Computed properties of VIn3O4Cl4 (Fmm2)

VIn3O4Cl4 was built from ScOCl (Pmmn) by replacing 25% of the Sc by V in an ordered pattern, then replacing Sc by In.

r2SCAN+D3(BJ): meta-GGA DFT, gave the structure
HSE06+D3(BJ): hybrid DFT, relaxed for itself
rVV10: plane-wave DFT, relaxed for itself

Computing times, on virtual CPUs of a shared AMD EPYC server
Method | k-points | One run
r2SCAN+D3(BJ) | 5×5×5 | 2.7 min on 1 CPU
rVV10 | 5×5×5 | 1.8 min on 1 CPU
r2SCAN+D3(BJ)-ATM | 5×5×5 | 2.5 min on 1 CPU
r2SCAN0 | 3×3×3 | 2.6 min on 2 CPUs
HSE06+D3(BJ) | 3×3×3 | 95 s on 2 CPUs
One run is the wall time to compute the 12-atom cell from scratch, at fixed geometry with those k-points, plus any analysis of its bands, orbitals and charges, which differs between methods. Semilocal runs correct the energies, forces and stresses of HSE06+D3(BJ) for a coarse k-mesh, and a single run's time leaves them out.

HSE06+D3(BJ): In tests on layered crystals, this functional made a layer's own lattice about 1% too small, and put the layers about 3% too close. The HSE06+D3(BJ) k-mesh is coarse, which can put its gap about 0.05 eV off. Bulk VIn3O4Cl4 was computed with parallel spins. At its relaxed geometry under rVV10, the lower of two antiparallel starts ends within 15 meV per magnetic atom, so the true order is left open.

Property | Method and value
Band gap (eV) | r2SCAN+D3(BJ) gives 1.02, HSE06+D3(BJ) gives 3.13, rVV10 gives 0.22
Formation energy (eV/atom) | r2SCAN+D3(BJ) gives −1.816, HSE06+D3(BJ) gives −1.715, rVV10 gives −1.629
Spin moment per atom (μB) | r2SCAN+D3(BJ) gives 0.17, HSE06+D3(BJ) gives 0.17, rVV10 gives 0.17
Volume per atom (Å³) | r2SCAN+D3(BJ) gives 18.69, HSE06+D3(BJ) gives 18.21, rVV10 gives 19.11

In r2SCAN+D3(BJ) the valence edge is mainly V d. r2SCAN0 typically makes a semiconductor's gap 0.7 eV too wide. The hybrid r2SCAN0 in a DFT program disagrees on the band gap, giving 4.50 eV. PBEsol+DMFT in the program w2dynamics has no result, as its Monte Carlo chains stayed in different states.

At 0 K, r2SCAN+D3(BJ) finds no imaginary vibration at the zone centre.

Orthorhombic, Fmm2 (No. 42), with a = 6.986 Å, b = 7.952 Å, c = 16.150 Å
O 8c (0, 0.261, 0.4753), 8d (0.245, 0, 0.0191)
Cl 8c (0, 0.253, 0.1732), 8d (0.264, 0, 0.3324)
V 4a (0, 0, 0.9420)
In 4a (0, 0, 0.4353), 8b (1/4, 1/4, 0.0614)